Trigonal Ir2Pt5Ge3Si5 from first principles

Ir2Pt5Ge3Si5 was modelled from Co2Pt5Ni3Si5 (R3m; itself made from NiSi2 by substitution) by replacing Ni by Ge, then replacing Co by Ir.

Our DFT code relaxed the cell in PBEsol, with our DFT code's soft PAW datasets, plane waves to 420 eV, Gaussian smearing of 0.1 eV. A copy was also relaxed with the machine-learned potential PET-OMat-S, r2SCAN (our DFT code) and GAM (VASP).

Computing times, on virtual CPUs of a shared AMD EPYC server
Method | k-points | One run
PBEsol (our DFT code) | 10×10×10 | 3.2 min on 2 CPUs
GAM (VASP) | 10×10×10 | not given
r2SCAN (our DFT code) | 10×10×10 | 2.6 min on 2 CPUs
PET-OMat-S | n/a | under 1 s on 1 CPU
One run is the wall time to compute the 15-atom cell from scratch, at fixed geometry with those k-points, plus any analysis of its bands, orbitals and charges, which differs between methods.

A machine-learned potential finds that this structure, once disturbed, distorts and gains at least 166 meV per atom. GAM is a nonseparable gradient functional of the Minnesota family, made for molecules, including those with transition metals. The density of states is a broadened average over interpolated bands, and can be 20% or more from the value at the Fermi level itself.

data_Ir2Pt5Ge3Si5
_symmetry_space_group_name_H-M 'R3m'
_symmetry_Int_Tables_number 160
_cell_length_a 3.644
_cell_length_b 3.644
_cell_length_c 65.738
_cell_angle_alpha 90
_cell_angle_beta 90
_cell_angle_gamma 120
loop_
_atom_site_label
_atom_site_fract_x
_atom_site_fract_y
_atom_site_fract_z
Si1 0 0 0.3589
Si2 0 0 0.4474
Si3 0 0 0.1527
Si4 0 0 0.8396
Si5 0 0 0.9517
Ir1 0 0 0.8014
Ir2 0 0 0.6029
Ge1 0 0 0.9974
Ge2 0 0 0.4026
Ge3 0 0 0.2014
Pt1 0 0 0.0412
Pt2 0 0 0.7602
Pt3 0 0 0.554
Pt4 0 0 0.2454
Pt5 0 0 0.6432

Property | Method and value
Formation energy (eV/atom) | PBEsol gives −0.134, PET-OMat-S gives −0.134, r2SCAN gives −0.102, GAM gives −0.040
Volume per atom (Å³) | PBEsol gives 16.80, PET-OMat-S gives 17.53, r2SCAN gives 17.18, GAM gives 16.93
Density of states within 0.4 eV of E_F (states/eV per atom) | PBEsol gives 0.47, r2SCAN gives 0.41, GAM gives 0.52

It has no band gap in PBEsol.

At 0 K, PET-OMat-S finds a vibration that is very soft or unstable.